Relaxed structures: CaTa26C27

A second Ca atom was put on Ta sites at different distances from the first, in Ca-doped TaC. All runs used one cell of 54 atoms, in which the atoms and the lattice relaxed.

CaTa26C27 (Fm-3m), relaxed in r2SCAN:
{"group": "Fm-3m", "cell": {"a": 13.424}, "sites": [["C", "4b", 0, 0, 0.5], ["C", "24e", 0, 0, 0.1733], ["C", "32f", 0.1673, 0.1673, 0.1673], ["C", "48i", 0, 0.1671, 0.3329], ["Ca", "4a", 0, 0, 0], ["Ta", "24e", 0, 0, 0.337], ["Ta", "32f", 0.1658, 0.1658, 0.3342], ["Ta", "48h", 0, 0.166, 0.166]]}

CaTa26C27 (Fm-3m), relaxed in PBEsol:
{"group": "Fm-3m", "cell": {"a": 13.353}, "sites": [["C", "4b", 0, 0, 0.5], ["C", "24e", 0, 0, 0.1727], ["C", "32f", 0.1671, 0.1671, 0.1671], ["C", "48i", 0, 0.1669, 0.3331], ["Ca", "4a", 0, 0, 0], ["Ta", "24e", 0, 0, 0.3366], ["Ta", "32f", 0.166, 0.166, 0.334], ["Ta", "48h", 0, 0.1663, 0.1663]]}

Ca2Ta25C27 (Immm), close pair, relaxed in r2SCAN:
{"group": "Immm", "cell": {"a": 9.514, "b": 9.53, "c": 13.463}, "sites": [["C", "2c", 0, 0, 0.5], ["C", "4f", 0.1671, 0.5, 0], ["C", "4h", 0, 0.3147, 0.5], ["C", "4i", 0, 0, 0.167], ["C", "8l", 0, 0.3331, 0.1667], ["C", "8m", 0.1667, 0.5, 0.3266], ["C", "8n", 0.1604, 0.1723, 0], ["C", "16o", 0.1668, 0.1661, 0.3331], ["Ca", "4e", 0.1639, 0.5, 0.5], ["Ta", "2a", 0, 0, 0], ["Ta", "4g", 0, 0.3395, 0], ["Ta", "4i", 0, 0, 0.3345], ["Ta", "8l", 0, 0.3324, 0.3332], ["Ta", "8m", 0.1659, 0.5, 0.1635], ["Ta", "8n", 0.1702, 0.1646, 0.5], ["Ta", "16o", 0.167, 0.1664, 0.1662]]}

Ca2Ta25C27 (Immm), close pair, relaxed in PBEsol:
{"group": "Immm", "cell": {"a": 9.461, "b": 9.479, "c": 13.389}, "sites": [["C", "2c", 0, 0, 0.5], ["C", "4f", 0.1667, 0.5, 0], ["C", "4h", 0, 0.3158, 0.5], ["C", "4i", 0, 0, 0.1669], ["C", "8l", 0, 0.3333, 0.1665], ["C", "8m", 0.1666, 0.5, 0.3272], ["C", "8n", 0.1609, 0.1718, 0], ["C", "16o", 0.1669, 0.1661, 0.3332], ["Ca", "4e", 0.1642, 0.5, 0.5], ["Ta", "2a", 0, 0, 0], ["Ta", "4g", 0, 0.3386, 0], ["Ta", "4i", 0, 0, 0.3342], ["Ta", "8l", 0, 0.3323, 0.3332], ["Ta", "8m", 0.166, 0.5, 0.1639], ["Ta", "8n", 0.1699, 0.1644, 0.5], ["Ta", "16o", 0.1669, 0.1665, 0.1663]]}

Ca2Ta25C27 (I4/mmm), middle pair, relaxed in r2SCAN:
{"group": "I4/mmm", "cell": {"a": 9.52, "c": 13.453}, "sites": [["C", "2b", 0, 0, 0.5], ["C", "4e", 0, 0, 0.1612], ["C", "8h", 0.1671, 0.1671, 0], ["C", "8j", 0, 0.3349, 0.5], ["C", "16m", 0.1732, 0.1732, 0.3332], ["C", "16n", 0, 0.3341, 0.1667], ["Ca", "4e", 0, 0, 0.3311], ["Ta", "2a", 0, 0, 0], ["Ta", "8h", 0.1651, 0.1651, 0.5], ["Ta", "8i", 0, 0.3306, 0], ["Ta", "16m", 0.1641, 0.1641, 0.1661], ["Ta", "16n", 0, 0.3319, 0.3338]]}

Ca2Ta25C27 (I4/mmm), middle pair, relaxed in PBEsol:
{"group": "I4/mmm", "cell": {"a": 9.466, "c": 13.383}, "sites": [["C", "2b", 0, 0, 0.5], ["C", "4e", 0, 0, 0.1617], ["C", "8h", 0.1668, 0.1668, 0], ["C", "8j", 0, 0.3344, 0.5], ["C", "16m", 0.1726, 0.1726, 0.3331], ["C", "16n", 0, 0.3337, 0.1666], ["Ca", "4e", 0, 0, 0.3313], ["Ta", "2a", 0, 0, 0], ["Ta", "8h", 0.1657, 0.1657, 0.5], ["Ta", "8i", 0, 0.3317, 0], ["Ta", "16m", 0.1643, 0.1643, 0.1662], ["Ta", "16n", 0, 0.3323, 0.3334]]}

Ca2Ta25C27 (R-3m), far pair, relaxed in r2SCAN:
{"group": "R-3m", "cell": {"a": 9.52, "c": 23.312}, "sites": [["C", "3b", 0, 0, 0.5], ["C", "6c", 0, 0, 0.1667], ["C", "18g", 0, 0.3331, 0.5], ["C", "18h", 0.102, 0.551, 0.3912], ["C", "18h", 0.1027, 0.5514, 0.0578], ["C", "18h", 0.1108, 0.2217, 0.0555], ["Ca", "6c", 0, 0, 0.3333], ["Ta", "3a", 0, 0, 0], ["Ta", "18f", 0, 0.3339, 0], ["Ta", "18h", 0.1088, 0.2177, 0.2214], ["Ta", "18h", 0.109, 0.218, 0.8877], ["Ta", "18h", 0.1108, 0.5554, 0.2224]]}

Ca2Ta25C27 (R-3m), far pair, relaxed in PBEsol:
{"group": "R-3m", "cell": {"a": 9.467, "c": 23.186}, "sites": [["C", "3b", 0, 0, 0.5], ["C", "6c", 0, 0, 0.1667], ["C", "18g", 0, 0.3333, 0.5], ["C", "18h", 0.103, 0.5515, 0.3911], ["C", "18h", 0.1035, 0.5517, 0.0576], ["C", "18h", 0.1108, 0.2217, 0.0556], ["Ca", "6c", 0, 0, 0.3333], ["Ta", "3a", 0, 0, 0], ["Ta", "18f", 0, 0.3336, 0], ["Ta", "18h", 0.1092, 0.2184, 0.2214], ["Ta", "18h", 0.1093, 0.2186, 0.8879], ["Ta", "18h", 0.1108, 0.5554, 0.2223]]}
